Computed properties of Rb2InBiI6 (R3)

Rb2InBiI6 was built from K2InBiI6 (R3) by replacing K by Cs, then replacing Cs by Rb.

How was it computed?
Structure relaxed by PBEsol in our DFT code. Relaxed separately: the hybrid HSE06 (VASP) and the machine-learned potential MACE-MPA-0.

Computing times, on virtual CPUs of a shared AMD EPYC server
Method | k-points | One run
PBEsol (our DFT code) | 4×4×4 | 61 s on 1 CPU
r2SCAN (GPAW) | 4×4×4 | not given
mTASK (VASP) | 4×4×4 | not given
r2SCAN0 (our DFT code) | 2×2×2 | 60 s on 2 CPUs
HSE06 (VASP) | 2×2×2 | not given
MACE-MPA-0 | n/a | under 1 s on 1 CPU
One run is the wall time to compute the 10-atom cell from scratch, at fixed geometry with those k-points, plus any analysis of its bands, orbitals and charges, which differs between methods. Semilocal runs correct the energies, forces and stresses of r2SCAN0 (our DFT code) and HSE06 (VASP) for a coarse k-mesh, and a single run's time leaves them out.

Spin-orbit coupling is left out of the properties listed below, though the crystal holds Bi and I. The formation energy's elemental references include the I2 molecule. The HSE06 k-mesh is coarse, which can put its gap about 0.05 eV off.

Where are the atoms?
data_Rb2InBiI6
_symmetry_space_group_name_H-M 'R3'
_symmetry_Int_Tables_number 146
_cell_length_a 8.645
_cell_length_b 8.645
_cell_length_c 21.545
_cell_angle_alpha 90
_cell_angle_beta 90
_cell_angle_gamma 120
loop_
_atom_site_label
_atom_site_fract_x
_atom_site_fract_y
_atom_site_fract_z
Rb1 0 0 0.9859
Rb2 0 0 0.4808
In1 0 0 0.2017
I1 0.339 0.0892 0.1121
I2 0.2605 0.3513 0.2808
Bi1 0 0 0.6992

What does the calculation predict?
Band gap (eV): PBEsol gives 0.72, HSE06 gives 1.65
Formation energy (eV/atom): PBEsol gives −1.053, HSE06 gives −1.049, MACE-MPA-0 gives −1.056
Volume per atom (Å³): PBEsol gives 46.48, HSE06 gives 49.64, MACE-MPA-0 gives 50.81
Bulk modulus (GPa): PBEsol gives 13, MACE-MPA-0 gives 12
Harmonic-mean electron mass (m_e): PBEsol gives 0.204, HSE06 gives 0.288
Harmonic-mean hole mass (m_e): PBEsol gives 0.11, HSE06 gives 0.19

In PBEsol the gap is direct; the valence edge is mainly I p and In s. r2SCAN0 typically makes a semiconductor's gap 0.7 eV too wide. The hybrid r2SCAN0 in our DFT code disagrees on the band gap, giving 2.28 eV.

What is known of its stability?
At 0 K, PBEsol finds a vibration that is very soft or unstable.